Relaxed structures: Nb4CoPt3Ge4

In Nb4CoPt3Ge4, every Ge atom was replaced by Al or Si. Each began in the structure of Nb4CoPt3Ge4, and the atoms and the lattice relaxed within its symmetry.

Nb4CoPt3Al4 (Pm), relaxed in PBEsol (VASP):
{"group": "Pm", "cell": {"a": 6.523, "b": 3.769, "c": 7.441, "beta": 90.55}, "sites": [["Al", "1a", 0.2295, 0, 0.362], ["Al", "1a", 0.7217, 0, 0.1275], ["Al", "1b", 0.2768, 0.5, 0.8847], ["Al", "1b", 0.7701, 0.5, 0.6274], ["Co", "1a", 0.3558, 0, 0.0634], ["Nb", "1a", 0.4699, 0, 0.6704], ["Nb", "1a", 0.9808, 0, 0.8372], ["Nb", "1b", 0.0276, 0.5, 0.1648], ["Nb", "1b", 0.519, 0.5, 0.3233], ["Pt", "1a", 0.8521, 0, 0.4357], ["Pt", "1b", 0.1509, 0.5, 0.5665], ["Pt", "1b", 0.6459, 0.5, 0.9371]]}

Nb4CoPt3Si4 (Pm), relaxed in PBEsol (VASP):
{"group": "Pm", "cell": {"a": 6.362, "b": 3.754, "c": 7.272, "beta": 90.37}, "sites": [["Co", "1a", 0.3563, 0, 0.0567], ["Nb", "1a", 0.4682, 0, 0.6707], ["Nb", "1a", 0.9773, 0, 0.8373], ["Nb", "1b", 0.0319, 0.5, 0.1667], ["Nb", "1b", 0.5217, 0.5, 0.3263], ["Pt", "1a", 0.8503, 0, 0.438], ["Pt", "1b", 0.1522, 0.5, 0.5659], ["Pt", "1b", 0.6451, 0.5, 0.939], ["Si", "1a", 0.2372, 0, 0.3574], ["Si", "1a", 0.724, 0, 0.1272], ["Si", "1b", 0.2709, 0.5, 0.8875], ["Si", "1b", 0.7649, 0.5, 0.6273]]}

Nb4CoPt3Si4 (Pm), held on the lattice of Nb4CoPt3Ge4, relaxed in r2SCAN (VASP):
{"group": "Pm", "cell": {"a": 6.482, "b": 3.85, "c": 7.443, "beta": 90.36}, "sites": [["Co", "1a", 0.3574, 0, 0.0572], ["Nb", "1a", 0.4687, 0, 0.669], ["Nb", "1a", 0.9784, 0, 0.8398], ["Nb", "1b", 0.0334, 0.5, 0.1645], ["Nb", "1b", 0.5194, 0.5, 0.3277], ["Pt", "1a", 0.8482, 0, 0.4357], ["Pt", "1b", 0.1527, 0.5, 0.5692], ["Pt", "1b", 0.6449, 0.5, 0.9381], ["Si", "1a", 0.2335, 0, 0.3586], ["Si", "1a", 0.7222, 0, 0.1259], ["Si", "1b", 0.2734, 0.5, 0.8879], ["Si", "1b", 0.7677, 0.5, 0.6263]]}

Nb4CoPt3Si4 (Pm), held on the lattice of Nb4CoPt3Ge4, relaxed in PBEsol (VASP):
{"group": "Pm", "cell": {"a": 6.401, "b": 3.858, "c": 7.4, "beta": 90.4}, "sites": [["Co", "1a", 0.3561, 0, 0.0572], ["Nb", "1a", 0.4682, 0, 0.6718], ["Nb", "1a", 0.978, 0, 0.8367], ["Nb", "1b", 0.032, 0.5, 0.1678], ["Nb", "1b", 0.5211, 0.5, 0.3252], ["Pt", "1a", 0.8491, 0, 0.4369], ["Pt", "1b", 0.1527, 0.5, 0.5676], ["Pt", "1b", 0.6463, 0.5, 0.9382], ["Si", "1a", 0.2363, 0, 0.3593], ["Si", "1a", 0.7236, 0, 0.1253], ["Si", "1b", 0.2711, 0.5, 0.8885], ["Si", "1b", 0.7656, 0.5, 0.6254]]}
